Relaxed structures: CaCoPdGe2

One point defect at a time was put into CaCoPdGe2: Co vacancy; Ge-on-Pd antisite. The perfect cell has 25 atoms. Its lattice was held, and the atoms relaxed.

A neutral Co vacancy in CaCoPdGe2 (I-4m2), 25-atom cell, spin-polarized, relaxed in PBEsol:
{"group": "I-4", "cell": {"a": 9.106, "c": 10.282}, "sites": [["Ca", "2b", 0, 0, 0.5], ["Ca", "8g", 0.1002, 0.699, 0.9976], ["Co", "8g", 0.1038, 0.2021, 0.2489], ["Ge", "4e", 0, 0, 0.1235], ["Ge", "8g", 0.0971, 0.7009, 0.378], ["Ge", "8g", 0.1014, 0.7011, 0.6294], ["Pd", "2c", 0, 0.5, 0.25], ["Pd", "8g", 0.1008, 0.1948, 0.7498]]}

A neutral Co vacancy in CaCoPdGe2 (I-4m2), 25-atom cell, spin-polarized, relaxed in r2SCAN (doubtful):
{"group": "I-4", "cell": {"a": 9.301, "c": 10.18}, "sites": [["Ca", "2b", 0, 0, 0.5], ["Ca", "8g", 0.0989, 0.6974, 0.9947], ["Co", "8g", 0.1009, 0.2014, 0.249], ["Ge", "4e", 0, 0, 0.1253], ["Ge", "8g", 0.0978, 0.6991, 0.3767], ["Ge", "8g", 0.1025, 0.7071, 0.6311], ["Pd", "2c", 0, 0.5, 0.25], ["Pd", "8g", 0.1034, 0.1964, 0.7506]]}

A neutral Ge-on-Pd antisite in CaCoPdGe2 (I-4m2), 25-atom cell, spin-polarized, relaxed in PBEsol:
{"group": "I-4", "cell": {"a": 9.106, "c": 10.282}, "sites": [["Ca", "2a", 0, 0, 0], ["Ca", "8g", 0.0997, 0.7008, 0.4999], ["Co", "2c", 0, 0.5, 0.25], ["Co", "8g", 0.1014, 0.1955, 0.7508], ["Ge", "2d", 0, 0.5, 0.75], ["Ge", "4e", 0, 0, 0.3759], ["Ge", "8g", 0.0968, 0.7002, 0.1243], ["Ge", "8g", 0.1024, 0.7037, 0.8762], ["Pd", "8g", 0.1017, 0.2013, 0.2535]]}

A neutral Ge-on-Pd antisite in CaCoPdGe2 (I-4m2), 25-atom cell, spin-polarized, relaxed in r2SCAN (doubtful):
{"group": "I-4", "cell": {"a": 9.301, "c": 10.18}, "sites": [["Ca", "2a", 0, 0, 0], ["Ca", "8g", 0.1003, 0.7024, 0.4974], ["Co", "2c", 0, 0.5, 0.25], ["Co", "8g", 0.1021, 0.1968, 0.7505], ["Ge", "2d", 0, 0.5, 0.75], ["Ge", "4e", 0, 0, 0.3742], ["Ge", "8g", 0.0969, 0.699, 0.1276], ["Ge", "8g", 0.1012, 0.7021, 0.8777], ["Pd", "8g", 0.1028, 0.1989, 0.2518]]}
